Computed properties of Zn6S3Te2Se (P31m)

Zn6S3Te2Se was modelled from Cd2SSe (P3m1; itself made from CdSe by substitution) by replacing 66.7% of the Se by Te in an ordered pattern, then replacing Cd by Zn.

Structure relaxed by PBE in our DFT code. Also run on that structure: the hybrid HSEsol (VASP). Relaxed separately: the machine-learned potential PET-OMAD-S.

Computing times, on virtual CPUs of a shared Intel Xeon (Granite Rapids) server
Method | k-points | One run
PBE (our DFT code) | 4×4×4 | 88 s on 1 CPU
HSEsol (VASP) | 2×2×2 | not given
PET-OMAD-S | n/a | under 1 s on 1 CPU
One run is the wall time to compute the 12-atom cell from scratch, at fixed geometry with those k-points, plus any analysis of its bands, orbitals and charges, which differs between methods.

Spin-orbit coupling is left out of the properties listed below, though the crystal holds Te. The formation energy's elemental references include the S8 molecule.

The crystal is trigonal (P31m). Its primitive cell in POSCAR format:
Zn6S3Te2Se
1.0
6.0817 3.5113 0
0 -7.0225 0
0 0 -6.6613
S Te Se Zn
3 2 1 6
Direct
0.3333 0.9949 0.6235
0.6616 0.6667 0.6235
0.0051 0.3384 0.6235
0 0 0.1279
0.6667 0.3333 0.1279
0.3333 0.6667 0.128
0 0 0.5266
0.3333 0.6667 0.5065
0.6667 0.3333 0.5266
0.3333 0.9829 0.9769
0.6495 0.6667 0.9769
0.0171 0.3505 0.9769

Property | Method and value
Band gap (eV) | PBE gives 0.67, HSEsol gives 1.54
Formation energy (eV/atom) | PBE gives −0.624, PET-OMAD-S gives −0.603
Volume per atom (Å³) | PBE gives 23.71, PET-OMAD-S gives 22.53
Bulk modulus (GPa) | PBE gives 55, PET-OMAD-S gives 61
Harmonic-mean electron mass (m_e) | PBE gives 0.132
Harmonic-mean hole mass (m_e) | PBE gives 0.27

In PBE the gap is direct; the valence edge is mainly Te p and Se p; the conduction edge is mainly Zn s and S s.

At 0 K, PBE finds no imaginary vibration at the zone centre.